Computed properties of Ge3SnS3Se (R3m)

This crystal was built from Pb3SnS3Se (R3m; itself made from Pb4S3Se by substitution) by replacing Pb by Ge.

Our DFT code relaxed the cell in PBEsol, with our DFT code's soft PAW datasets, plane waves to 420 eV, Gaussian smearing of 0.1 eV. That geometry also served for BEEF-vdW (VASP). A copy was also relaxed with the machine-learned potential PET-OMAD-S and the hybrid HSE06 (our DFT code).

Computing times, on virtual CPUs of a shared Intel Xeon server
Method | k-points | One run
PBEsol (our DFT code) | 12×12×12 | 2.2 min on 4 CPUs
BEEF-vdW (VASP) | 12×12×12 | not given
HSE06 (our DFT code) | 11×11×11 | 4.6 min on 16 CPUs
PET-OMAD-S | n/a | under 1 s on 1 CPU
One run is the wall time to compute the 8-atom cell from scratch, at fixed geometry with those k-points, plus any analysis of its bands, orbitals and charges, which differs between methods.

The formation energy's elemental references include the S8 molecule. BEEF-vdW is a GGA with nonlocal correlation for dispersion forces, fitted with surface chemistry in mind. BEEF-vdW typically makes a semiconductor's gap 0.9 eV too narrow.

Band gap (eV): BEEF-vdW gives 0.26
Formation energy (eV/atom): PBEsol gives −0.313, PET-OMAD-S gives −0.311, HSE06 gives −0.202
Volume per atom (Å³): PBEsol gives 21.01, PET-OMAD-S gives 21.05, HSE06 gives 22.71
Bulk modulus (GPa): PET-OMAD-S gives 45
Highest TO phonon at Γ (cm⁻¹): PBEsol gives 252, PET-OMAD-S gives 259

The polar vibrations of monochalcogenides of Ge, Sn or Pb are sensitive to the pseudopotential, the basis and, with a narrow gap or none, the k-mesh. Under one functional, two programs can differ on them by tens of cm⁻¹, and even on whether the cell is stable, so a difference between methods needn't come from the functional. At 0 K, PBEsol finds no imaginary vibration at the zone centre.

The crystal is trigonal (R3m). Its primitive cell in JSON:
{"lattice_angstrom": [[-3.8677, 0.0, 0.0], [1.9339, -3.3496, 0.0], [1.9339, 1.1165, 12.9719]], "species": ["S", "S", "S", "Se", "Sn", "Ge", "Ge", "Ge"], "fractional": [[0.4881, 0.744, 0.2321], [0.0047, 0.5024, 0.5071], [0.4944, 0.2472, 0.7415], [0.9921, 0.996, 0.9881], [0.2572, 0.1286, 0.3857], [0.7601, 0.8801, 0.6402], [0.2499, 0.625, 0.8749], [0.7536, 0.3768, 0.1304]]}

Sn has 6 S at 2.73 to 2.99 Å.